Relaxed structures from a DFT study of 3C-SiC (F-43m) with In on 3.7% of the Si sites (1.8×10²¹ cm⁻³); periodic array of neutral dopants, at the undoped r2SCAN lattice

They can include metastable forms, forms that only their symmetry keeps from distorting, and reference structures, such as a clean host or a free molecule. Many lattices were held, and may come from another functional.

A doped cell (InSi26C27, net moment 0.9 μB), relaxed in r2SCAN on the undoped crystal's lattice:
{"group": "F-43m", "cell": {"a": 13.07}, "sites": [["C", "4c", 0.25, 0.25, 0.25], ["C", "16e", 0.0833, 0.0833, 0.5833], ["C", "16e", 0.0932, 0.0932, 0.9068], ["C", "24g", 0.0834, 0.25, 0.75], ["C", "48h", 0.0833, 0.0833, 0.2499], ["In", "4a", 0, 0, 0], ["Si", "16e", 0.1667, 0.1667, 0.3333], ["Si", "16e", 0.1667, 0.1667, 0.6667], ["Si", "24f", 0, 0, 0.3333], ["Si", "48h", 0.0005, 0.1679, 0.8321]]}
